Relaxed structures: Cu2ZnSnS4

In Cu2ZnSnS4, one Zn atom in 4 was replaced by Be, Na or Rh. All runs used one cell of 32 atoms, in which the atoms and the lattice relaxed.

Be substituting for Zn in Cu2ZnSnS4 (I-4), 1 in 4, relaxed in r2SCAN (VASP):
{"group": "I-4", "cell": {"a": 7.617, "c": 21.453}, "sites": [["Be", "2b", 0, 0, 0.5], ["Cu", "4e", 0, 0, 0.2463], ["Cu", "4f", 0, 0.5, 0.5013], ["Cu", "8g", 0.2444, 0.2468, 0.6232], ["S", "8g", 0.0101, 0.7492, 0.8132], ["S", "8g", 0.0101, 0.2361, 0.5551], ["S", "8g", 0.0117, 0.2539, 0.0603], ["S", "8g", 0.012, 0.756, 0.3095], ["Sn", "8g", 0.2449, 0.2468, 0.3768], ["Zn", "2a", 0, 0, 0], ["Zn", "2c", 0, 0.5, 0.25], ["Zn", "2d", 0, 0.5, 0.75]]}

Be substituting for Zn in Cu2ZnSnS4 (I-4), 1 in 4, relaxed in PBEsol (Quantum ESPRESSO):
{"group": "I-4", "cell": {"a": 7.563, "c": 21.324}, "sites": [["Be", "2b", 0, 0, 0.5], ["Cu", "4e", 0, 0, 0.2463], ["Cu", "4f", 0, 0.5, 0.5011], ["Cu", "8g", 0.2432, 0.2458, 0.6229], ["S", "8g", 0.0125, 0.2371, 0.5545], ["S", "8g", 0.0137, 0.7503, 0.8129], ["S", "8g", 0.0145, 0.7574, 0.309], ["S", "8g", 0.0148, 0.255, 0.06], ["Sn", "8g", 0.2453, 0.2469, 0.3767], ["Zn", "2a", 0, 0, 0], ["Zn", "2c", 0, 0.5, 0.25], ["Zn", "2d", 0, 0.5, 0.75]]}

Be substituting for Zn in Cu2ZnSnS4 (I-4), 1 in 4, relaxed in BEEF-vdW (VASP):
{"group": "I-4", "cell": {"a": 7.748, "c": 21.776}, "sites": [["Be", "2b", 0, 0, 0.5], ["Cu", "4e", 0, 0, 0.2462], ["Cu", "4f", 0, 0.5, 0.5008], ["Cu", "8g", 0.2432, 0.2463, 0.6227], ["S", "8g", 0.0089, 0.2336, 0.5544], ["S", "8g", 0.0093, 0.7485, 0.8136], ["S", "8g", 0.0109, 0.2534, 0.0604], ["S", "8g", 0.0112, 0.7557, 0.3096], ["Sn", "8g", 0.2446, 0.2465, 0.377], ["Zn", "2a", 0, 0, 0], ["Zn", "2c", 0, 0.5, 0.25], ["Zn", "2d", 0, 0.5, 0.75]]}

Na substituting for Zn in Cu2ZnSnS4 (I-4), 1 in 4, relaxed in r2SCAN (VASP):
{"group": "I-4", "cell": {"a": 7.662, "c": 22.009}, "sites": [["Cu", "4e", 0, 0, 0.2553], ["Cu", "4f", 0, 0.5, 0.5009], ["Cu", "8g", 0.2443, 0.2456, 0.1276], ["Na", "2b", 0, 0, 0.5], ["S", "8g", 0.0086, 0.7492, 0.3119], ["S", "8g", 0.0095, 0.2532, 0.0607], ["S", "8g", 0.0118, 0.7602, 0.8064], ["S", "8g", 0.0138, 0.2729, 0.5681], ["Sn", "8g", 0.2421, 0.2507, 0.8739], ["Zn", "2a", 0, 0, 0], ["Zn", "2c", 0, 0.5, 0.25], ["Zn", "2d", 0, 0.5, 0.75]]}

Na substituting for Zn in Cu2ZnSnS4 (I-4), 1 in 4, relaxed in PBEsol (Quantum ESPRESSO):
{"group": "I-4", "cell": {"a": 7.609, "c": 21.883}, "sites": [["Cu", "4e", 0, 0, 0.2556], ["Cu", "4f", 0, 0.5, 0.5004], ["Cu", "8g", 0.243, 0.2448, 0.1277], ["Na", "2b", 0, 0, 0.5], ["S", "8g", 0.0119, 0.7501, 0.3117], ["S", "8g", 0.0125, 0.2546, 0.0603], ["S", "8g", 0.0145, 0.7617, 0.8058], ["S", "8g", 0.0169, 0.2754, 0.568], ["Sn", "8g", 0.2419, 0.2506, 0.8739], ["Zn", "2a", 0, 0, 0], ["Zn", "2c", 0, 0.5, 0.25], ["Zn", "2d", 0, 0.5, 0.75]]}

Na substituting for Zn in Cu2ZnSnS4 (I-4), 1 in 4, relaxed in BEEF-vdW (VASP):
{"group": "I-4", "cell": {"a": 7.799, "c": 22.381}, "sites": [["Cu", "4e", 0, 0, 0.2547], ["Cu", "4f", 0, 0.5, 0.5013], ["Cu", "8g", 0.2462, 0.7537, 0.8727], ["Na", "2b", 0, 0, 0.5], ["S", "8g", 0.0077, 0.7493, 0.3118], ["S", "8g", 0.009, 0.2529, 0.0609], ["S", "8g", 0.0111, 0.7594, 0.8068], ["S", "8g", 0.0116, 0.2718, 0.568], ["Sn", "8g", 0.2425, 0.2503, 0.8738], ["Zn", "2a", 0, 0, 0], ["Zn", "2c", 0, 0.5, 0.25], ["Zn", "2d", 0, 0.5, 0.75]]}

Rh substituting for Zn in Cu2ZnSnS4 (I-4), 1 in 4, spin-polarized, relaxed in r2SCAN (VASP):
{"group": "I-4", "cell": {"a": 7.689, "c": 21.38}, "sites": [["Cu", "4e", 0, 0, 0.2509], ["Cu", "4f", 0, 0.5, 0.5008], ["Cu", "8g", 0.2445, 0.2488, 0.6239], ["Rh", "2b", 0, 0, 0.5], ["S", "8g", 0.0079, 0.7534, 0.3115], ["S", "8g", 0.0099, 0.2524, 0.0608], ["S", "8g", 0.0153, 0.7537, 0.8102], ["S", "8g", 0.0161, 0.2541, 0.5562], ["Sn", "8g", 0.2442, 0.745, 0.6236], ["Zn", "2a", 0, 0, 0], ["Zn", "2c", 0, 0.5, 0.25], ["Zn", "2d", 0, 0.5, 0.75]]}

Rh substituting for Zn in Cu2ZnSnS4 (I-4), 1 in 4, spin-polarized, relaxed in PBEsol (Quantum ESPRESSO):
{"group": "I-4", "cell": {"a": 7.639, "c": 21.234}, "sites": [["Cu", "4e", 0, 0, 0.2505], ["Cu", "4f", 0, 0.5, 0.5002], ["Cu", "8g", 0.2458, 0.2482, 0.6241], ["Rh", "2b", 0, 0, 0.5], ["S", "8g", 0.0108, 0.7549, 0.311], ["S", "8g", 0.0126, 0.2535, 0.0605], ["S", "8g", 0.0188, 0.7547, 0.8098], ["S", "8g", 0.0211, 0.2537, 0.5552], ["Sn", "8g", 0.2427, 0.7448, 0.6234], ["Zn", "2a", 0, 0, 0], ["Zn", "2c", 0, 0.5, 0.25], ["Zn", "2d", 0, 0.5, 0.75]]}

Rh substituting for Zn in Cu2ZnSnS4 (I-4), 1 in 4, spin-polarized, relaxed in BEEF-vdW (VASP):
{"group": "I-4", "cell": {"a": 7.829, "c": 21.762}, "sites": [["Cu", "4e", 0, 0, 0.2505], ["Cu", "4f", 0, 0.5, 0.5006], ["Cu", "8g", 0.2441, 0.2486, 0.6241], ["Rh", "2b", 0, 0, 0.5], ["S", "8g", 0.0072, 0.7532, 0.3115], ["S", "8g", 0.0095, 0.2519, 0.0609], ["S", "8g", 0.0153, 0.7529, 0.8103], ["S", "8g", 0.0154, 0.2527, 0.5558], ["Sn", "8g", 0.2449, 0.2551, 0.8763], ["Zn", "2a", 0, 0, 0], ["Zn", "2c", 0, 0.5, 0.25], ["Zn", "2d", 0, 0.5, 0.75]]}
